Relaxed structures: Pb2SnSTe2

In Pb2SnSTe2, a fraction x of the Te atoms was replaced by Se. Every composition used one cell of 12 atoms with 4 of these sites, and the atoms and the lattice relaxed.

Pb2SnSTe2 (Cm), relaxed in PBEsol:
{"group": "Cm", "cell": {"a": 7.602, "b": 4.389, "c": 10.734, "beta": 90.01}, "sites": [["Pb", "2a", 0.0001, 0, 0.4729], ["Pb", "2a", 0.3335, 0, 0.8363], ["S", "2a", 0.3333, 0, 0.3261], ["Sn", "2a", 0.1666, 0.5, 0.1908], ["Te", "2a", 0, 0, 0.019], ["Te", "2a", 0.1665, 0.5, 0.6549]]}

Pb4Sn2S2Te3Se (Cm), relaxed in HSE06:
{"group": "Cm", "cell": {"a": 22.804, "b": 4.383, "c": 7.809, "beta": 109.66}, "sites": [["Pb", "2a", 0.0744, 0.5, 0.2283], ["Pb", "2a", 0.0813, 0, 0.7408], ["Pb", "2a", 0.259, 0.5, 0.7496], ["Pb", "2a", 0.2646, 0, 0.2549], ["S", "2a", 0.3385, 0, 0.0107], ["S", "2a", 0.3388, 0.5, 0.5393], ["Se", "2a", 0.4918, 0.5, 0.0072], ["Sn", "2a", 0.4064, 0, 0.7326], ["Sn", "2a", 0.4101, 0.5, 0.2022], ["Te", "2a", 0.1681, 0, 0.5079], ["Te", "2a", 0.1742, 0.5, 0.0256], ["Te", "2a", 0.4928, 0, 0.5009]]}

Pb2SnSTeSe (Cm), relaxed in HSE06:
{"group": "Cm", "cell": {"a": 22.572, "b": 4.348, "c": 7.809, "beta": 110.16}, "sites": [["Pb", "2a", 0.2334, 0.5, 0.7462], ["Pb", "2a", 0.2473, 0, 0.2661], ["Pb", "2a", 0.4145, 0.5, 0.2704], ["Pb", "2a", 0.4214, 0, 0.757], ["S", "2a", 0.162, 0, 0.4562], ["S", "2a", 0.1648, 0.5, 0.998], ["Se", "2a", 0.0056, 0, 0.985], ["Se", "2a", 0.3329, 0.5, 0.4887], ["Sn", "2a", 0.09, 0, 0.8011], ["Sn", "2a", 0.093, 0.5, 0.2603], ["Te", "2a", 0.0088, 0.5, 0.5], ["Te", "2a", 0.3262, 0, 0.9711]]}

Pb4Sn2S2TeSe3 (Cm), relaxed in HSE06:
{"group": "Cm", "cell": {"a": 22.388, "b": 4.308, "c": 7.642, "beta": 109.51}, "sites": [["Pb", "2a", 0.0779, 0, 0.725], ["Pb", "2a", 0.0779, 0.5, 0.2469], ["Pb", "2a", 0.2545, 0.5, 0.7384], ["Pb", "2a", 0.2622, 0, 0.2577], ["S", "2a", 0.3371, 0, 0.0173], ["S", "2a", 0.34, 0.5, 0.5276], ["Se", "2a", 0.1689, 0, 0.5159], ["Se", "2a", 0.4923, 0, 0.5033], ["Se", "2a", 0.4961, 0.5, 0.0107], ["Sn", "2a", 0.4112, 0.5, 0.2148], ["Sn", "2a", 0.4126, 0, 0.7262], ["Te", "2a", 0.1692, 0.5, 0.0162]]}

Pb2SnSSe2 (Cm), relaxed in PBEsol:
{"group": "Cm", "cell": {"a": 7.326, "b": 4.229, "c": 10.364, "beta": 90.01}, "sites": [["Pb", "2a", 0.1665, 0.5, 0.1632], ["Pb", "2a", 0.5, 0.5, 0.5115], ["S", "2a", 0.1667, 0.5, 0.6744], ["Se", "2a", 0.0001, 0, 0.9889], ["Se", "2a", 0.3335, 0, 0.3382], ["Sn", "2a", 0.3332, 0, 0.8238]]}

Pb2SnSSe2 (Cm), relaxed in HSE06:
{"group": "Cm", "cell": {"a": 7.415, "b": 4.283, "c": 10.503, "beta": 90.02}, "sites": [["Pb", "2a", 0.3331, 0, 0.8354], ["Pb", "2a", 0.4999, 0.5, 0.4882], ["S", "2a", 0.3335, 0, 0.3276], ["Se", "2a", 0.0001, 0, 0.011], ["Se", "2a", 0.1668, 0.5, 0.6632], ["Sn", "2a", 0.1666, 0.5, 0.1746]]}
